Cu4InSn2Bi (Pmm2)

This crystal was modelled from Cu4Sn3Bi (Pmm2; itself made from SnCu by substitution) by replacing 33.3% of the Sn by In in an ordered pattern.

How was it computed?
Structure relaxed by r2SCAN in our DFT code. Relaxed separately: PBEsol (our DFT code), the machine-learned potential MACE-MPA-0 and SG4 (VASP).

Computing times, on virtual CPUs of a shared AMD EPYC server
Method | k-points | One run
r2SCAN (our DFT code) | 10×8×6 | 3.7 min on 1 CPU
PBEsol (our DFT code) | 10×8×6 | 2.5 min on 1 CPU
SG4 (VASP) | 10×8×6 | not given
r2SCAN+SOC (our DFT code) | 10×8×6 | 4.2 min on 12 CPUs
HSE06 (our DFT code) | 8×7×5 | 71 s on 8 CPUs
MACE-MPA-0 | n/a | under 1 s on 1 CPU
One run is the wall time to compute the 8-atom cell from scratch, at fixed geometry with those k-points, plus any analysis of its bands, orbitals and charges, which differs between methods.

SG4 is a GGA for solids, built on the semiclassical atom's expansion to fourth order. The density of states is a broadened average over interpolated bands, and can be 20% or more from the value at the Fermi level itself.

Where are the atoms?
Orthorhombic, Pmm2 (No. 25), with a = 4.198 Å, b = 5.053 Å, c = 7.243 Å
Cu 2g (0, 0.248, 0.008), 2h (1/2, 0.247, 0.491)
In 1c (1/2, 0, 0.837)
Sn 1d (1/2, 1/2, 0.163), 1a (0, 0, 0.333)
Bi 1b (0, 1/2, 0.669)

What does the calculation predict?
Property | Method and value
Formation energy (eV/atom) | r2SCAN gives 0.038, PBEsol gives −0.004, MACE-MPA-0 gives 0.023, SG4 gives −0.027
Volume per atom (Å³) | r2SCAN gives 19.20, PBEsol gives 18.85, MACE-MPA-0 gives 19.91, SG4 gives 18.81
Bulk modulus (GPa) | r2SCAN gives 85, PBEsol gives 88, MACE-MPA-0 gives 65
Density of states within 0.4 eV of E_F (states/eV per atom) | r2SCAN gives 0.32, PBEsol gives 0.33, SG4 gives 0.33
Shear modulus (GPa) | r2SCAN gives 35, PBEsol gives 36, MACE-MPA-0 gives 20
Debye temperature from elasticity (K) | r2SCAN gives 250, PBEsol gives 251, MACE-MPA-0 gives 192

It has no band gap in r2SCAN. It has none in HSE06 either.

What is known of its stability?
At 0 K, PBEsol finds no imaginary vibration at the zone centre. In r2SCAN it is unstable against its elements.